Relaxed structures: TaNbRu6

In TaNbRu6, one Ru atom in 24 (next to 8 Ru and 4 Ta) was replaced by Pd, Ag or Ir. All runs used one cell of 32 atoms, in which the atoms and the lattice relaxed.

TaNbRu6 (P4/mmm), relaxed in r2SCAN (VASP):
{"group": "P4/mmm", "cell": {"a": 3.875, "c": 7.757}, "sites": [["Nb", "1a", 0, 0, 0], ["Ru", "1c", 0.5, 0.5, 0], ["Ru", "1d", 0.5, 0.5, 0.5], ["Ru", "4i", 0, 0.5, 0.2502], ["Ta", "1b", 0, 0, 0.5]]}

TaNbRu6 (P4/mmm), relaxed in PBEsol (VASP):
{"group": "P4/mmm", "cell": {"a": 3.851, "c": 7.711}, "sites": [["Nb", "1a", 0, 0, 0], ["Ru", "1c", 0.5, 0.5, 0], ["Ru", "1d", 0.5, 0.5, 0.5], ["Ru", "4i", 0, 0.5, 0.25], ["Ta", "1b", 0, 0, 0.5]]}

Pd substituting for Ru (next to 8 Ru and 4 Ta) in TaNbRu6 (P4/mmm), 1 in 24, relaxed in r2SCAN (VASP):
{"group": "I4/mmm", "cell": {"a": 7.759, "c": 15.499}, "sites": [["Nb", "8f", 0.25, 0.25, 0.25], ["Pd", "2b", 0, 0, 0.5], ["Ru", "2a", 0, 0, 0], ["Ru", "4c", 0, 0.5, 0], ["Ru", "4d", 0, 0.5, 0.25], ["Ru", "4e", 0, 0, 0.2495], ["Ru", "16n", 0, 0.25, 0.1247], ["Ru", "16n", 0, 0.2511, 0.3742], ["Ta", "8h", 0.2471, 0.2471, 0]]}

Pd substituting for Ru (next to 8 Ru and 4 Ta) in TaNbRu6 (P4/mmm), 1 in 24, relaxed in PBEsol (VASP):
{"group": "I4/mmm", "cell": {"a": 7.711, "c": 15.407}, "sites": [["Nb", "8f", 0.25, 0.25, 0.25], ["Pd", "2b", 0, 0, 0.5], ["Ru", "2a", 0, 0, 0], ["Ru", "4c", 0, 0.5, 0], ["Ru", "4d", 0, 0.5, 0.25], ["Ru", "4e", 0, 0, 0.2496], ["Ru", "16n", 0, 0.2499, 0.1247], ["Ru", "16n", 0, 0.251, 0.3741], ["Ta", "8h", 0.2475, 0.2475, 0]]}

Ag substituting for Ru (next to 8 Ru and 4 Ta) in TaNbRu6 (P4/mmm), 1 in 24, relaxed in r2SCAN (VASP):
{"group": "I4/mmm", "cell": {"a": 7.78, "c": 15.474}, "sites": [["Ag", "2b", 0, 0, 0.5], ["Nb", "8f", 0.25, 0.25, 0.25], ["Ru", "2a", 0, 0, 0], ["Ru", "4c", 0, 0.5, 0], ["Ru", "4d", 0, 0.5, 0.25], ["Ru", "4e", 0, 0, 0.2511], ["Ru", "16n", 0, 0.2493, 0.1249], ["Ru", "16n", 0, 0.253, 0.3735], ["Ta", "8h", 0.2438, 0.2438, 0]]}

Ag substituting for Ru (next to 8 Ru and 4 Ta) in TaNbRu6 (P4/mmm), 1 in 24, relaxed in PBEsol (VASP):
{"group": "I4/mmm", "cell": {"a": 7.729, "c": 15.391}, "sites": [["Ag", "2b", 0, 0, 0.5], ["Nb", "8f", 0.25, 0.25, 0.25], ["Ru", "2a", 0, 0, 0], ["Ru", "4c", 0, 0.5, 0], ["Ru", "4d", 0, 0.5, 0.25], ["Ru", "4e", 0, 0, 0.2508], ["Ru", "16n", 0, 0.2494, 0.1249], ["Ru", "16n", 0, 0.2527, 0.3735], ["Ta", "8h", 0.2443, 0.2443, 0]]}

Ir substituting for Ru (next to 8 Ru and 4 Ta) in TaNbRu6 (P4/mmm), 1 in 24, relaxed in r2SCAN (VASP):
{"group": "I4/mmm", "cell": {"a": 7.753, "c": 15.518}, "sites": [["Ir", "2b", 0, 0, 0.5], ["Nb", "8f", 0.25, 0.25, 0.25], ["Ru", "2a", 0, 0, 0], ["Ru", "4c", 0, 0.5, 0], ["Ru", "4d", 0, 0.5, 0.25], ["Ru", "4e", 0, 0, 0.2492], ["Ru", "16n", 0, 0.2503, 0.1248], ["Ru", "16n", 0, 0.2503, 0.3747], ["Ta", "8h", 0.2495, 0.2495, 0]]}

Ir substituting for Ru (next to 8 Ru and 4 Ta) in TaNbRu6 (P4/mmm), 1 in 24, relaxed in PBEsol (VASP):
{"group": "I4/mmm", "cell": {"a": 7.706, "c": 15.422}, "sites": [["Ir", "2b", 0, 0, 0.5], ["Nb", "8f", 0.25, 0.25, 0.25], ["Ru", "2a", 0, 0, 0], ["Ru", "4c", 0, 0.5, 0], ["Ru", "4d", 0, 0.5, 0.25], ["Ru", "4e", 0, 0, 0.2494], ["Ru", "16n", 0, 0.2502, 0.1249], ["Ru", "16n", 0, 0.2504, 0.3747], ["Ta", "8h", 0.2494, 0.2494, 0]]}
